Relaxed structures: SrSnGeO5

In SrSnGeO5, one Sn atom in 4 was replaced by Si, Sb or Pb. All runs used one cell of 32 atoms, in which the atoms and the lattice relaxed.

SrSnGeO5 (C2/c), relaxed in r2SCAN:
{"group": "C2/c", "cell": {"a": 6.917, "b": 9.322, "c": 7.319, "beta": 113.35}, "sites": [["Ge", "4e", 0, 0.3144, 0.25], ["O", "4e", 0, 0.0766, 0.75], ["O", "8f", 0.1045, 0.2074, 0.1125], ["O", "8f", 0.1844, 0.4317, 0.4203], ["Sn", "4a", 0, 0, 0], ["Sr", "4e", 0, 0.3351, 0.75]]}

SrSnGeO5 (C2/c), relaxed in r2SCAN+rVV10+SOC:
{"group": "C2/c", "cell": {"a": 6.873, "b": 9.305, "c": 7.279, "beta": 113.13}, "sites": [["Ge", "4e", 0, 0.3142, 0.25], ["O", "4e", 0, 0.0778, 0.75], ["O", "8f", 0.106, 0.2071, 0.1127], ["O", "8f", 0.1837, 0.4312, 0.4232], ["Sn", "4a", 0, 0, 0], ["Sr", "4e", 0, 0.3361, 0.75]]}

Si substituting for Sn in SrSnGeO5 (C2/c), 1 in 4, relaxed in r2SCAN:
{"group": "P-1", "cell": {"a": 6.843, "b": 8.012, "c": 8.077, "alpha": 69.61, "beta": 85.54, "gamma": 86.35}, "sites": [["Ge", "2i", 0.1379, 0.6957, 0.0612], ["Ge", "2i", 0.3754, 0.8123, 0.429], ["O", "2i", 0.0247, 0.7266, 0.8639], ["O", "2i", 0.0431, 0.3403, 0.764], ["O", "2i", 0.1201, 0.2965, 0.4445], ["O", "2i", 0.193, 0.9814, 0.3982], ["O", "2i", 0.2523, 0.8984, 0.0238], ["O", "2i", 0.2862, 0.6004, 0.4648], ["O", "2i", 0.3037, 0.5099, 0.0921], ["O", "2i", 0.39, 0.1763, 0.0481], ["O", "2i", 0.4604, 0.1365, 0.7604], ["O", "2i", 0.4754, 0.7861, 0.6329], ["Si", "1d", 0.5, 0, 0], ["Sn", "1g", 0, 0.5, 0.5], ["Sn", "2i", 0.2529, 0.2424, 0.2427], ["Sr", "2i", 0.1443, 0.0344, 0.705], ["Sr", "2i", 0.3784, 0.4514, 0.789]]}

Si substituting for Sn in SrSnGeO5 (C2/c), 1 in 4, relaxed in PBEsol:
{"group": "P-1", "cell": {"a": 6.84, "b": 8.015, "c": 8.06, "alpha": 69.65, "beta": 85.63, "gamma": 86.49}, "sites": [["Ge", "2i", 0.1382, 0.6954, 0.0608], ["Ge", "2i", 0.3751, 0.8129, 0.4294], ["O", "2i", 0.0268, 0.7274, 0.8606], ["O", "2i", 0.0457, 0.3404, 0.7648], ["O", "2i", 0.1219, 0.2947, 0.4475], ["O", "2i", 0.1907, 0.9815, 0.3999], ["O", "2i", 0.251, 0.9002, 0.0244], ["O", "2i", 0.288, 0.5992, 0.4636], ["O", "2i", 0.3057, 0.51, 0.0903], ["O", "2i", 0.3906, 0.1785, 0.0459], ["O", "2i", 0.4588, 0.1357, 0.7604], ["O", "2i", 0.4727, 0.7854, 0.6363], ["Si", "1d", 0.5, 0, 0], ["Sn", "1g", 0, 0.5, 0.5], ["Sn", "2i", 0.2532, 0.2426, 0.2427], ["Sr", "2i", 0.1433, 0.0345, 0.7064], ["Sr", "2i", 0.3803, 0.4509, 0.7877]]}

Si substituting for Sn in SrSnGeO5 (C2/c), 1 in 4, relaxed in r2SCAN+rVV10+SOC:
{"group": "P-1", "cell": {"a": 6.79, "b": 7.859, "c": 8.161, "alpha": 69.69, "beta": 86.14, "gamma": 85.74}, "sites": [["Ge", "2i", 0.1377, 0.7034, 0.0667], ["Ge", "2i", 0.378, 0.8038, 0.4246], ["O", "2i", 0.0266, 0.7194, 0.8722], ["O", "2i", 0.0411, 0.3292, 0.7611], ["O", "2i", 0.105, 0.2905, 0.4395], ["O", "2i", 0.1918, 0.9771, 0.3885], ["O", "2i", 0.2498, 0.9115, 0.018], ["O", "2i", 0.2891, 0.587, 0.4724], ["O", "2i", 0.3069, 0.5131, 0.1025], ["O", "2i", 0.4002, 0.1815, 0.0521], ["O", "2i", 0.4595, 0.1478, 0.7616], ["O", "2i", 0.4764, 0.7913, 0.6254], ["Si", "1d", 0.5, 0, 0], ["Sn", "1g", 0, 0.5, 0.5], ["Sn", "2i", 0.252, 0.2424, 0.2429], ["Sr", "2i", 0.1588, 0.0246, 0.6955], ["Sr", "2i", 0.3585, 0.4616, 0.7995]]}

Si substituting for Sn in SrSnGeO5 (C2/c), 1 in 4, relaxed in HSE06:
{"group": "P-1", "cell": {"a": 6.862, "b": 8.017, "c": 8.063, "alpha": 69.49, "beta": 85.72, "gamma": 86.59}, "sites": [["Ge", "2i", 0.138, 0.6955, 0.0604], ["Ge", "2i", 0.3755, 0.8124, 0.4298], ["O", "2i", 0.0227, 0.7303, 0.8635], ["O", "2i", 0.0414, 0.3409, 0.7644], ["O", "2i", 0.121, 0.2981, 0.4437], ["O", "2i", 0.1949, 0.9815, 0.3994], ["O", "2i", 0.2548, 0.8967, 0.0222], ["O", "2i", 0.2838, 0.6016, 0.4672], ["O", "2i", 0.3018, 0.5097, 0.0913], ["O", "2i", 0.3883, 0.1749, 0.0488], ["O", "2i", 0.4613, 0.1366, 0.7597], ["O", "2i", 0.4779, 0.7834, 0.633], ["Si", "1d", 0.5, 0, 0], ["Sn", "1g", 0, 0.5, 0.5], ["Sn", "2i", 0.2528, 0.2422, 0.243], ["Sr", "2i", 0.1428, 0.037, 0.705], ["Sr", "2i", 0.3799, 0.4494, 0.7897]]}

Sb substituting for Sn in SrSnGeO5 (C2/c), 1 in 4, relaxed in r2SCAN:
{"group": "P-1", "cell": {"a": 6.928, "b": 8.145, "c": 8.332, "alpha": 69.17, "beta": 86.84, "gamma": 85.6}, "sites": [["Ge", "2i", 0.1229, 0.6931, 0.0642], ["Ge", "2i", 0.3747, 0.8057, 0.4375], ["O", "2i", 0.0271, 0.7143, 0.864], ["O", "2i", 0.0461, 0.3414, 0.7626], ["O", "2i", 0.1202, 0.2954, 0.4498], ["O", "2i", 0.2001, 0.9848, 0.3929], ["O", "2i", 0.2239, 0.8995, 0.0197], ["O", "2i", 0.2745, 0.6014, 0.4814], ["O", "2i", 0.3008, 0.5167, 0.107], ["O", "2i", 0.3798, 0.2038, 0.0531], ["O", "2i", 0.4551, 0.1599, 0.737], ["O", "2i", 0.4729, 0.7854, 0.6366], ["Sb", "1d", 0.5, 0, 0], ["Sn", "1g", 0, 0.5, 0.5], ["Sn", "2i", 0.2492, 0.2514, 0.2516], ["Sr", "2i", 0.1388, 0.0313, 0.7004], ["Sr", "2i", 0.3585, 0.4706, 0.799]]}

Sb substituting for Sn in SrSnGeO5 (C2/c), 1 in 4, relaxed in PBEsol:
{"group": "P-1", "cell": {"a": 6.915, "b": 8.122, "c": 8.341, "alpha": 69.21, "beta": 87.01, "gamma": 85.56}, "sites": [["Ge", "2i", 0.1232, 0.6938, 0.0645], ["Ge", "2i", 0.3746, 0.805, 0.437], ["O", "2i", 0.0302, 0.712, 0.8625], ["O", "2i", 0.0475, 0.3392, 0.7627], ["O", "2i", 0.1197, 0.2923, 0.4518], ["O", "2i", 0.1968, 0.9843, 0.3917], ["O", "2i", 0.2224, 0.9032, 0.0168], ["O", "2i", 0.2769, 0.5976, 0.4839], ["O", "2i", 0.3042, 0.5171, 0.1079], ["O", "2i", 0.3799, 0.2066, 0.051], ["O", "2i", 0.4538, 0.1613, 0.7374], ["O", "2i", 0.4701, 0.7878, 0.6379], ["Sb", "1d", 0.5, 0, 0], ["Sn", "1g", 0, 0.5, 0.5], ["Sn", "2i", 0.2492, 0.2514, 0.2516], ["Sr", "2i", 0.1424, 0.0284, 0.6989], ["Sr", "2i", 0.3549, 0.4734, 0.8002]]}

Sb substituting for Sn in SrSnGeO5 (C2/c), 1 in 4, relaxed in r2SCAN+rVV10+SOC:
{"group": "P-1", "cell": {"a": 6.877, "b": 8.068, "c": 8.348, "alpha": 69.25, "beta": 87.09, "gamma": 85.26}, "sites": [["Ge", "2i", 0.1221, 0.6962, 0.0665], ["Ge", "2i", 0.3756, 0.8027, 0.435], ["O", "2i", 0.0285, 0.7104, 0.867], ["O", "2i", 0.0472, 0.3375, 0.7615], ["O", "2i", 0.1143, 0.2921, 0.4484], ["O", "2i", 0.1984, 0.9835, 0.3879], ["O", "2i", 0.2212, 0.9052, 0.0182], ["O", "2i", 0.2777, 0.5956, 0.4827], ["O", "2i", 0.3026, 0.518, 0.1117], ["O", "2i", 0.3853, 0.2069, 0.0541], ["O", "2i", 0.4541, 0.1635, 0.7384], ["O", "2i", 0.4714, 0.7894, 0.6335], ["Sb", "1d", 0.5, 0, 0], ["Sn", "1g", 0, 0.5, 0.5], ["Sn", "2i", 0.2493, 0.2514, 0.2515], ["Sr", "2i", 0.1458, 0.0261, 0.6972], ["Sr", "2i", 0.3518, 0.4757, 0.802]]}

Sb substituting for Sn in SrSnGeO5 (C2/c), 1 in 4, relaxed in HSE06:
{"group": "P-1", "cell": {"a": 6.961, "b": 8.191, "c": 8.293, "alpha": 68.99, "beta": 86.74, "gamma": 86.03}, "sites": [["Ge", "2i", 0.1234, 0.6914, 0.0618], ["Ge", "2i", 0.3743, 0.8076, 0.44], ["O", "2i", 0.0239, 0.7202, 0.8615], ["O", "2i", 0.0446, 0.3447, 0.7634], ["O", "2i", 0.1239, 0.2989, 0.45], ["O", "2i", 0.203, 0.9857, 0.3977], ["O", "2i", 0.2271, 0.8955, 0.0198], ["O", "2i", 0.2711, 0.6061, 0.4811], ["O", "2i", 0.2979, 0.516, 0.1027], ["O", "2i", 0.376, 0.2003, 0.0532], ["O", "2i", 0.4565, 0.1566, 0.7358], ["O", "2i", 0.476, 0.779, 0.6394], ["Sb", "1d", 0.5, 0, 0], ["Sn", "1g", 0, 0.5, 0.5], ["Sn", "2i", 0.2492, 0.2516, 0.2516], ["Sr", "2i", 0.1313, 0.0373, 0.7028], ["Sr", "2i", 0.3654, 0.4648, 0.7968]]}

Pb substituting for Sn in SrSnGeO5 (C2/c), 1 in 4, relaxed in r2SCAN:
{"group": "P-1", "cell": {"a": 6.941, "b": 8.162, "c": 8.306, "alpha": 69.46, "beta": 86.24, "gamma": 85.93}, "sites": [["Ge", "2i", 0.1246, 0.0537, 0.6873], ["Ge", "2i", 0.3807, 0.442, 0.8166], ["O", "2i", 0.0267, 0.8485, 0.7295], ["O", "2i", 0.0563, 0.7766, 0.3472], ["O", "2i", 0.1346, 0.4562, 0.293], ["O", "2i", 0.2057, 0.405, 0.9876], ["O", "2i", 0.2263, 0.0328, 0.8844], ["O", "2i", 0.2923, 0.4603, 0.616], ["O", "2i", 0.2932, 0.0939, 0.511], ["O", "2i", 0.3697, 0.0429, 0.1998], ["O", "2i", 0.4466, 0.7358, 0.1391], ["O", "2i", 0.4754, 0.6487, 0.7741], ["Pb", "1g", 0, 0.5, 0.5], ["Sn", "1d", 0.5, 0, 0], ["Sn", "2i", 0.251, 0.247, 0.2485], ["Sr", "2i", 0.112, 0.7191, 0.0444], ["Sr", "2i", 0.3945, 0.7789, 0.4511]]}

Pb substituting for Sn in SrSnGeO5 (C2/c), 1 in 4, relaxed in PBEsol:
{"group": "P-1", "cell": {"a": 6.94, "b": 8.206, "c": 8.248, "alpha": 69.57, "beta": 86.02, "gamma": 86.25}, "sites": [["Ge", "2i", 0.1239, 0.0565, 0.6896], ["Ge", "2i", 0.3807, 0.4397, 0.8143], ["O", "2i", 0.0285, 0.8505, 0.7253], ["O", "2i", 0.0575, 0.7753, 0.3418], ["O", "2i", 0.131, 0.4567, 0.2882], ["O", "2i", 0.2022, 0.401, 0.9863], ["O", "2i", 0.2243, 0.0287, 0.8908], ["O", "2i", 0.294, 0.464, 0.6093], ["O", "2i", 0.2965, 0.0975, 0.5123], ["O", "2i", 0.3736, 0.0421, 0.2044], ["O", "2i", 0.4458, 0.7366, 0.1446], ["O", "2i", 0.4728, 0.6471, 0.7784], ["Pb", "1g", 0, 0.5, 0.5], ["Sn", "1d", 0.5, 0, 0], ["Sn", "2i", 0.2511, 0.2469, 0.2485], ["Sr", "2i", 0.1213, 0.7145, 0.0381], ["Sr", "2i", 0.3873, 0.7824, 0.4559]]}

Pb substituting for Sn in SrSnGeO5 (C2/c), 1 in 4, relaxed in r2SCAN+rVV10+SOC:
{"group": "P-1", "cell": {"a": 6.893, "b": 8.078, "c": 8.319, "alpha": 69.57, "beta": 86.49, "gamma": 85.59}, "sites": [["Ge", "2i", 0.1257, 0.0504, 0.6848], ["Ge", "2i", 0.38, 0.4451, 0.8192], ["O", "2i", 0.0297, 0.8423, 0.7307], ["O", "2i", 0.0578, 0.7782, 0.3523], ["O", "2i", 0.1429, 0.4602, 0.2953], ["O", "2i", 0.2045, 0.4093, 0.9888], ["O", "2i", 0.2246, 0.0369, 0.8815], ["O", "2i", 0.293, 0.4568, 0.6196], ["O", "2i", 0.2946, 0.0898, 0.51], ["O", "2i", 0.3639, 0.0399, 0.1984], ["O", "2i", 0.445, 0.7346, 0.1342], ["O", "2i", 0.4723, 0.6547, 0.7727], ["Pb", "1g", 0, 0.5, 0.5], ["Sn", "1d", 0.5, 0, 0], ["Sn", "2i", 0.2511, 0.2473, 0.2485], ["Sr", "2i", 0.1041, 0.7247, 0.0486], ["Sr", "2i", 0.3998, 0.7747, 0.4485]]}

Pb substituting for Sn in SrSnGeO5 (C2/c), 1 in 4, relaxed in HSE06:
{"group": "P-1", "cell": {"a": 6.966, "b": 8.207, "c": 8.262, "alpha": 69.27, "beta": 86.15, "gamma": 86.33}, "sites": [["Ge", "2i", 0.124, 0.0559, 0.6897], ["Ge", "2i", 0.3807, 0.4402, 0.814], ["O", "2i", 0.0239, 0.853, 0.7292], ["O", "2i", 0.0531, 0.7748, 0.3435], ["O", "2i", 0.1288, 0.4523, 0.2935], ["O", "2i", 0.2067, 0.4017, 0.9866], ["O", "2i", 0.2291, 0.027, 0.887], ["O", "2i", 0.2886, 0.4665, 0.6128], ["O", "2i", 0.2919, 0.0972, 0.5119], ["O", "2i", 0.3731, 0.0463, 0.2], ["O", "2i", 0.4495, 0.7366, 0.1439], ["O", "2i", 0.4788, 0.644, 0.7748], ["Pb", "1g", 0, 0.5, 0.5], ["Sn", "1d", 0.5, 0, 0], ["Sn", "2i", 0.2506, 0.2471, 0.2485], ["Sr", "2i", 0.1199, 0.7129, 0.0416], ["Sr", "2i", 0.3881, 0.7844, 0.4533]]}
